Computed properties of TiTaCo2Al4 (Pmm2)

The starting structure is that of TiTaAl6 (P4/mmm), with 1/3 of the Al replaced by Co in one ordered arrangement.

We optimised the atoms and lattice with plane-wave r2SCAN in VASP, keeping the symmetry. For comparison we relaxed it with PBEsol (VASP) and the machine-learned potential PET-OMat-S.

Computing times, on virtual CPUs of a shared Intel Xeon server
Method | k-points | One run
r2SCAN (VASP) | 8×13×4 | not given
r2SCAN (GPAW) | 8×13×4 | 7.6 min on 8 CPUs
PBEsol (VASP) | 8×13×4 | not given
revTPSS (VASP) | 8×13×4 | not given
PET-OMat-S | n/a | under 1 s on 1 CPU
One run is the wall time to compute the 8-atom cell from scratch, at fixed geometry with those k-points, plus any analysis of its bands, orbitals and charges, which differs between methods.

The properties listed below are for a state with no moment on Co. The density of states is a broadened average over interpolated bands, and can be 20% or more from the value at the Fermi level itself.

The crystal is orthorhombic (Pmm2). Its primitive cell in extended XYZ format, in Å:
8
Lattice="0 0 4.3201 2.8873 0 0 0 8.9689 0" pbc="T T T"
Al 1.444 0.477 2.16
Al 1.444 2.292 0
Al 0 6.937 2.16
Al 1.444 6.299 0
Ti 1.444 4.391 2.16
Co 0 4.26 0
Co 0 2.415 2.16
Ta 0 8.804 0

Formation energy (eV/atom): r2SCAN gives −0.305, PBEsol gives −0.331, PET-OMat-S gives −0.316
Volume per atom (Å³): r2SCAN gives 13.98, PBEsol gives 13.91, PET-OMat-S gives 14.34
Bulk modulus (GPa): PET-OMat-S gives 139
Density of states at E_F (states/eV per atom): r2SCAN gives 0.34, PBEsol gives 0.41

It has no band gap in r2SCAN, and the states at the Fermi level are mainly Co d and Ta d. The force field EAM has no result, as it relaxes the parent to another structure.

At 0 K, PET-OMat-S finds no imaginary vibration in a supercell of 64 atoms.